TiTaCo8Cu2 (R3m)

The starting structure is that of TiCo2 (Fd-3m), with 1/2 of the Ti replaced by Cu and 1/4 of the Ti replaced by Ta in one ordered arrangement.

PBEsol: plane-wave DFT, gave the structure
MACE-MPA-0: machine-learned potential, relaxed for itself

Computing times, on virtual CPUs of a shared Intel Xeon (Granite Rapids) server
Method | k-points | One run
PBEsol | 8×8×8 | 2.7 min on 16 CPUs
r2SCAN | 8×8×8 | 3.6 min on 6 CPUs
MACE-MPA-0 | n/a | under 1 s on 1 CPU
One run is the wall time to compute the 12-atom cell from scratch, at fixed geometry with those k-points, plus any analysis of its bands, orbitals and charges, which differs between methods.

The density of states is a broadened average over interpolated bands, and can be 20% or more from the value at the Fermi level itself. The spins were started parallel, and another order may lie lower.

Property | Method and value
Formation energy (eV/atom) | PBEsol gives −0.101, MACE-MPA-0 gives −0.078
Bulk modulus (GPa) | MACE-MPA-0 gives 208
Density of states within 0.4 eV of E_F (states/eV per atom) | PBEsol gives 1.25

At 0 K, MACE-MPA-0 finds no imaginary vibration in a supercell of 48 atoms.

The crystal is trigonal (R3m). Its primitive cell in extended XYZ format, in Å:
12
Lattice="-2.2994 3.9826 0 2.2994 3.9826 0 -2.2994 -1.3275 -7.5156" pbc="T T T"
Ti -2.299 1.328 -6.586
Co -3.454 3.316 -5.172
Co -2.299 5.316 -5.172
Co -2.299 3.983 -7.049
Co -1.144 3.316 -5.172
Co -1.152 1.99 -1.4
Co 0 3.986 -1.4
Co 0 2.655 -3.294
Co -1.147 5.972 -1.4
Cu 0 2.655 -7.505
Cu -2.299 1.328 -3.771
Ta -2.299 3.983 -2.81